Orthorhombic W3MoSe4Te4 from first principles

The starting structure is that of WSe2 (P6_3/mmc), with 1/4 of the W replaced by Mo and 1/2 of the Se replaced by Te in one ordered arrangement.

PBE+D3(BJ): plane-wave DFT (GPAW), gave the structure
HSE06: hybrid DFT (VASP), at the PBE+D3(BJ) geometry
PET-OMat-S+D3(BJ): machine-learned potential, relaxed for itself

Computing times, on virtual CPUs of a shared server
Method | k-points | One run
PBE+D3(BJ) (GPAW) | 7×2×4 | 2.7 min on 4 CPUs
GLLB-SC (GPAW) | 7×2×4 | 5.3 min on 2 CPUs
HSE06 (VASP) | 4×1×2 | not given
PET-OMat-S+D3(BJ) | n/a | under 1 s on 1 CPU
One run is the wall time to compute the 12-atom cell from scratch, at fixed geometry with those k-points, plus any analysis of its bands, orbitals and charges, which differs between methods.

Spin-orbit coupling is left out of the properties listed below, though the crystal holds Te and W. In PBE+D3(BJ), the conduction edge lies off the points of symmetry and was only roughly located, which at times puts the electron mass 10% or more off.

The crystal is orthorhombic, Pmm2 (No. 25), with a = 3.388 Å, b = 13.363 Å, c = 5.855 Å. Its sites are Se 2h (1/2, 0.1255, 0.158), 2g (0, 0.3742, 0.342); Mo 1a (0, 0, 0.311); Te 2h (1/2, 0.3630, 0.847), 2g (0, 0.1364, 0.652); W 1d (1/2, 1/2, 0.189), 1c (1/2, 0, 0.835), 1b (0, 1/2, 0.666).

At 0 K, PET-OMat-S+D3(BJ) finds no imaginary vibration in a supercell of 24 atoms.

Property | Method and value
Band gap (eV) | PBE+D3(BJ) gives 0.68, HSE06 gives 1.15
Formation energy (eV/atom) | PBE+D3(BJ) gives −0.347, PET-OMat-S+D3(BJ) gives −0.340
Volume per atom (Å³) | PBE+D3(BJ) gives 22.09, PET-OMat-S+D3(BJ) gives 22.48
Bulk modulus (GPa) | PET-OMat-S+D3(BJ) gives 52
Harmonic-mean electron mass (m_e) | PBE+D3(BJ) gives 0.572
Harmonic-mean hole mass (m_e) | PBE+D3(BJ) gives 1.20

In PBE+D3(BJ) the gap is indirect; the valence edge is mainly W d and Mo d; the conduction edge is mainly W d and Mo d.